Crystal record: Ta6Ag3Au (Amm2)

Ta6Ag3Au was built from Ta3Cu2 (I4/mmm) by replacing Cu by Ag, then replacing 25% of the Ag by Au in an ordered pattern.

How was it computed?
r2SCAN: meta-GGA DFT, gave the structure
SevenNet-l3i5: machine-learned potential, relaxed for itself

Computing times, on virtual CPUs of a shared AMD EPYC server
Method | k-points | One run
r2SCAN | 7×7×7 | 2.9 min on 1 CPU
SevenNet-l3i5 | n/a | under 1 s on 1 CPU
One run is the wall time to compute the 10-atom cell from scratch, at fixed geometry with those k-points, plus any analysis of its bands, orbitals and charges, which differs between methods.

The density of states is a broadened average over interpolated bands, and can be 20% or more from the value at the Fermi level itself.

What does the calculation predict?
Property | r2SCAN | SevenNet-l3i5
Formation energy (eV/atom) | 0.067 | 0.047
Volume per atom (Å³) | 17.52 | 18.25
Bulk modulus (GPa) | 183 | 143
Density of states within 0.4 eV of E_F (states/eV per atom) | 0.56 | n/a
Shear modulus (GPa) | 70 | 38
Debye temperature from elasticity (K) | 277 | 207

It has no band gap in r2SCAN, and the states at the Fermi level are mainly Ta d.

What is known of its stability?
At 0 K, PBEsol in a DFT program finds no imaginary vibration at the zone centre. In r2SCAN it is unstable against its elements.

Where are the atoms?
data_Ta6Ag3Au
_symmetry_space_group_name_H-M 'Amm2'
_symmetry_Int_Tables_number 38
_cell_length_a 4.76
_cell_length_b 4.759
_cell_length_c 15.472
_cell_angle_alpha 90
_cell_angle_beta 90
_cell_angle_gamma 90
loop_
_atom_site_label
_atom_site_fract_x
_atom_site_fract_y
_atom_site_fract_z
Au1 0 0 0.8003
Ag1 0.5 0 0.2968
Ag2 0.5 0 0.7018
Ag3 0 0 0.2022
Ta1 0 0 0.0011
Ta2 0.5 0 0.4993
Ta3 0 0 0.5996
Ta4 0.5 0 0.0965
Ta5 0.5 0 0.9015
Ta6 0 0 0.4008